Monoclinic Pb4ZnSeTe4 from first principles

This crystal was derived from Cd4ZnSeTe4 (Cm; itself made from CdTe by substitution) by replacing Cd by Pb.

Method
PBEsol: plane-wave DFT (our DFT code), gave the structure
HSE06: hybrid DFT (VASP), at the PBEsol geometry
PET-MAD-S 1.6: machine-learned potential, relaxed for itself

Computing times, on virtual CPUs of a shared AMD EPYC server
Method | k-points | One run
PBEsol (our DFT code) | 6×6×6 | 2.9 min on 1 CPU
MS-PBEl (VASP) | 6×6×6 | not given
r2SCAN (our DFT code) | 6×6×6 | 2 min on 2 CPUs
revM06 (VASP) | 3×3×3 | not given
HSE06 (VASP) | 3×3×3 | not given
PET-MAD-S 1.6 | n/a | under 1 s on 1 CPU
One run is the wall time to compute the 10-atom cell from scratch, at fixed geometry with those k-points, plus any analysis of its bands, orbitals and charges, which differs between methods.

The cell's proportions changed by 93% as it relaxed. Spin-orbit coupling is left out of the properties listed below, though the crystal holds Pb and Te.

Structure
{"space_group": "Cm (No. 8)", "abc_angstrom": [14.769, 4.429, 11.098], "angles": [90, 121.64, 90], "sites": [["Zn", "2a", 0.1876, 0, 0.7918], ["Se", "2a", 0.9993, 0, 0.5781], ["Pb", "2a", 0.9793, 0, 0.021], ["Pb", "2a", 0.3909, 0, 0.6307], ["Pb", "2a", 0.5622, 0, 0.4196], ["Pb", "2a", 0.7815, 0, 0.2269], ["Te", "2a", 0.3393, 0, 0.0824], ["Te", "2a", 0.5812, 0, 0.9376], ["Te", "2a", 0.7597, 0, 0.7241], ["Te", "2a", 0.1692, 0, 0.3378]]}

Properties
Property | PBEsol | HSE06 | PET-MAD-S 1.6
Band gap (eV) | 0.02 | 0.43 | n/a
Formation energy (eV/atom) | −0.329 | n/a | −0.496
Volume per atom (Å³) | 30.90 | n/a | 34.38
Bulk modulus (GPa) | 20 | n/a | 19

revM06 typically makes a semiconductor's gap 1.3 eV too wide. The hybrid revM06 in the program VASP disagrees on the band gap, giving 1.67 eV. r2SCAN in our DFT code disagrees on the band gap, giving 0.86 eV.

Stability
At 0 K, PBEsol finds no imaginary vibration at the zone centre.